Au2Sn3Pb (Pn-3m)

Au2Sn3Pb was derived from CuSn2 (R-3m) by replacing 25% of the Sn by Pb in an ordered pattern, then replacing Cu by Au.

Our DFT code relaxed the cell in r2SCAN, with our DFT code's soft PAW datasets, plane waves to 500 eV, Gaussian smearing of 0.1 eV. A copy was also relaxed with the hybrid HSE06 (our DFT code), PBEsol (our DFT code) and the machine-learned potential PET-OMat-S.

Computing times, on virtual CPUs of a shared AMD EPYC server
Method | k-points | One run
r2SCAN (our DFT code) | 5×5×5 | 38 s on 1 CPU
r2SCAN (GPAW) | 5×5×5 | not given
PBEsol (our DFT code) | 5×5×5 | 32 s on 1 CPU
SCAN+rVV10 (VASP) | 5×5×5 | not given
r2SCAN (our DFT code, second run) | 5×5×5 | 28 s on 1 CPU
HSE06 (our DFT code) | 5×5×5 | 34 s on 8 CPUs
HISS (our DFT code) | 5×5×5 | 37 s on 8 CPUs
PET-OMat-S | n/a | under 1 s on 1 CPU
One run is the wall time to compute the 12-atom cell from scratch, at fixed geometry with those k-points, plus any analysis of its bands, orbitals and charges, which differs between methods.

r2SCAN: This metal's shear constants change too much with the k-mesh or smearing to give. HSE06 tends to make a metal's bands too wide and its moments too large, so a GGA is often nearer to measurement. The density of states is a broadened average over interpolated bands, and can be 20% or more from the value at the Fermi level itself.

{"space_group": "Pn-3m (No. 224, origin choice 1)", "abc_angstrom": [6.784, 6.784, 6.784], "angles": [90, 90, 90], "sites": [["Au", "4b", 0.25, 0.25, 0.25], ["Sn", "6d", 0, 0, 0.5], ["Pb", "2a", 0, 0, 0]]}

Property | r2SCAN | HSE06 | PBEsol | PET-OMat-S
Formation energy (eV/atom) | −0.021 | −0.025 | −0.101 | −0.115
Volume per atom (Å³) | 26.02 | 26.01 | 25.46 | 26.97
Bulk modulus (GPa) | n/a | n/a | n/a | 55
Density of states within 0.4 eV of E_F (states/eV per atom) | 0.55 | 0.52 | 0.56 | n/a
Highest phonon at Γ (cm⁻¹) | n/a | 129 | 132 | 113

It has no band gap in r2SCAN. It has none in HSE06 or HISS either. With 7×7×7 k-points in place of 5×5×5, r2SCAN gives a density of states within 0.4 eV of E_F of 0.46 states/eV per atom.

At 0 K, PET-OMat-S finds no imaginary vibration at the zone centre.